Relaxed structures: Sn2Si4C5Ge

One point defect at a time was put into Sn2Si4C5Ge: C vacancy (site 4 of 5); C interstitial. The perfect cell has 36 atoms. Its lattice was held, and the atoms relaxed.

Sn2Si4C5Ge (Cm), relaxed in r2SCAN:
{"group": "Cm", "cell": {"a": 12.636, "b": 3.342, "c": 8.067, "beta": 105.94}, "sites": [["C", "2a", 0.0295, 0.5, 0.1555], ["C", "2a", 0.0757, 0.5, 0.7888], ["C", "2a", 0.1845, 0, 0.4611], ["C", "2a", 0.2174, 0, 0.091], ["C", "2a", 0.3952, 0.5, 0.4335], ["Ge", "2a", 0.3438, 0.5, 0.823], ["Si", "2a", 0.1124, 0, 0.2212], ["Si", "2a", 0.2067, 0.5, 0.9629], ["Si", "2a", 0.2715, 0.5, 0.5227], ["Si", "2a", 0.468, 0, 0.9103], ["Sn", "2a", 0.0596, 0, 0.616], ["Sn", "2a", 0.3857, 0, 0.2641]]}

Sn2Si4C5Ge (Cm), relaxed in PBEsol:
{"group": "Cm", "cell": {"a": 12.658, "b": 3.311, "c": 8.075, "beta": 105.93}, "sites": [["C", "2a", 0.0299, 0.5, 0.1561], ["C", "2a", 0.0756, 0.5, 0.7893], ["C", "2a", 0.1845, 0, 0.4611], ["C", "2a", 0.2174, 0, 0.092], ["C", "2a", 0.3955, 0.5, 0.4339], ["Ge", "2a", 0.3416, 0.5, 0.8213], ["Si", "2a", 0.1125, 0, 0.2216], ["Si", "2a", 0.2062, 0.5, 0.9645], ["Si", "2a", 0.2708, 0.5, 0.5201], ["Si", "2a", 0.4702, 0, 0.9124], ["Sn", "2a", 0.0597, 0, 0.6149], ["Sn", "2a", 0.3859, 0, 0.2627]]}

A neutral C vacancy (site 4 of 5) in Sn2Si4C5Ge (Cm), 36-atom cell, relaxed in r2SCAN:
35
Lattice="-6.3182 -5.0131 0.0098 6.3182 -5.0131 -0.0098 -2.2031 0 7.7601" pbc="T T T"
Si 0.01 -5.013 0.29
C 2.652 -6.74 0.674
C -3.841 -5.013 0.688
C 2.652 -3.286 0.674
C 0.016 -8.396 1.14
C 0.016 -1.63 1.14
Si 0.992 -6.811 1.605
Si 0.992 -3.215 1.605
Si -5.425 -5.013 1.656
Sn -2.057 -5.013 1.984
Sn -1.99 -8.314 2.056
Sn -1.99 -1.712 2.056
C 4.026 -5.013 3.303
C -2.31 -6.664 3.374
C -2.31 -3.362 3.374
C 1.278 -6.677 3.52
C -5.059 -5.013 3.526
C 1.278 -3.349 3.52
Si -4.073 -6.651 4.013
Si 2.25 -5.013 3.962
Si -4.073 -3.375 4.013
Sn -0.658 -6.617 4.817
Sn -6.962 -5.013 4.758
Sn -0.658 -3.409 4.817
C -0.793 -8.343 6.094
C -0.793 -1.684 6.094
C -0.871 -5.013 6.299
Ge 2.527 -5.013 6.297
Ge -3.757 -6.369 6.397
Ge -3.757 -3.657 6.397
Si -2.413 -8.27 7.019
Si -2.413 -1.756 7.019
Si -5.823 -6.641 7.447
Si -5.823 -3.385 7.447
Si 0.537 -5.013 7.472

A neutral C vacancy (site 4 of 5) in Sn2Si4C5Ge (Cm), 36-atom cell, relaxed in PBEsol:
35
Lattice="-6.329 -4.9662 0.0089 6.329 -4.9662 -0.0089 -2.2058 0 7.7679" pbc="T T T"
Si 0.039 -4.966 0.223
C 2.66 -6.671 0.687
C -3.842 -4.966 0.704
C 2.66 -3.261 0.687
C 0.013 -8.316 1.143
C 0.013 -1.617 1.143
Si 0.986 -6.736 1.605
Si 0.986 -3.196 1.605
Si -5.435 -4.966 1.664
Sn -2.035 -4.966 1.977
Sn -1.988 -8.234 2.056
Sn -1.988 -1.698 2.056
C 4.036 -4.966 3.316
C -2.314 -6.601 3.386
C -2.314 -3.332 3.386
C 1.27 -6.611 3.521
C -5.075 -4.966 3.535
C 1.27 -3.322 3.521
Si -4.087 -6.595 4.007
Si 2.25 -4.966 3.96
Si -4.087 -3.338 4.007
Sn -0.659 -6.553 4.818
Sn -6.972 -4.966 4.762
Sn -0.659 -3.379 4.818
C -0.788 -8.263 6.106
C -0.788 -1.669 6.106
C -0.882 -4.966 6.316
Ge 2.523 -4.966 6.296
Ge -3.767 -6.305 6.396
Ge -3.767 -3.628 6.396
Si -2.411 -8.19 7.029
Si -2.411 -1.743 7.029
Si -5.83 -6.581 7.464
Si 0.541 -4.966 7.491
Si -5.83 -3.352 7.464

A neutral C interstitial in Sn2Si4C5Ge (Cm), 36-atom cell, relaxed in r2SCAN:
37
Lattice="-6.3182 -5.0131 0.0098 6.3182 -5.0131 -0.0098 -2.2031 0 7.7601" pbc="T T T"
C 2.519 -6.672 0.722
C -3.81 -5.009 0.742
C 2.514 -3.348 0.751
C -0.03 -8.256 1.137
C -0.049 -4.977 1.207
C 0.009 -1.618 1.304
Si 0.892 -6.623 1.707
Si -5.438 -4.862 1.692
Si 0.901 -3.342 1.764
Sn -2.013 -8.384 2.059
Sn -2.107 -5.012 2.129
Sn -2.042 -1.663 2.079
C -2.27 -6.744 3.393
C 3.997 -5.022 3.377
C -2.288 -3.308 3.412
C -5.258 -4.397 3.479
C 1.289 -6.571 3.558
C 1.293 -3.5 3.611
C -5.2 -5.719 4.014
Si 2.249 -5.045 4.048
Si -4.07 -3.127 4.013
Si -3.981 -7.016 4.099
Sn -0.587 -6.719 4.778
Sn -0.618 -3.323 4.821
Sn -7.064 -5.076 4.871
C -0.825 -8.36 6.149
C -0.83 -5.032 6.137
C -0.906 -1.729 6.244
Ge -3.899 -6.659 6.386
Ge 2.483 -5.012 6.404
Ge -3.867 -3.32 6.368
Si -2.437 -8.313 7.048
Si -2.445 -4.996 7.07
Si -2.466 -1.69 7.19
Si -5.916 -6.696 7.534
Si 0.438 -5.005 7.493
Si -5.875 -3.339 7.507

A neutral C interstitial in Sn2Si4C5Ge (Cm), 36-atom cell, relaxed in PBEsol:
37
Lattice="-6.329 -4.9662 0.0089 6.329 -4.9662 -0.0089 -2.2058 0 7.7679" pbc="T T T"
C 2.527 -6.612 0.73
C -3.817 -4.966 0.75
C 2.52 -3.318 0.764
C -0.029 -8.172 1.136
C -0.05 -4.926 1.207
C 0.009 -1.599 1.313
Si 0.893 -6.559 1.711
Si -5.452 -4.818 1.694
Si 0.899 -3.307 1.769
Sn -2.008 -8.306 2.053
Sn -2.106 -4.966 2.12
Sn -2.041 -1.648 2.076
C -2.266 -6.678 3.397
C 4.011 -4.973 3.386
C -2.284 -3.281 3.419
C -5.274 -4.346 3.477
C 1.289 -6.502 3.557
C 1.288 -3.467 3.612
C -5.211 -5.657 4.03
Si 2.258 -4.995 4.048
Si -4.071 -3.093 4.008
Si -3.983 -6.952 4.094
Sn -0.575 -6.665 4.77
Sn -0.609 -3.295 4.818
Sn -7.081 -5.041 4.883
C -0.825 -4.992 6.141
C -0.822 -8.283 6.156
C -0.912 -1.727 6.257
Ge -3.929 -6.589 6.376
Ge 2.479 -4.96 6.407
Ge -3.889 -3.295 6.364
Si -2.432 -8.223 7.056
Si -2.434 -4.952 7.079
Si -2.468 -1.681 7.208
Si -5.933 -6.636 7.55
Si 0.436 -4.958 7.507
Si -5.89 -3.312 7.522
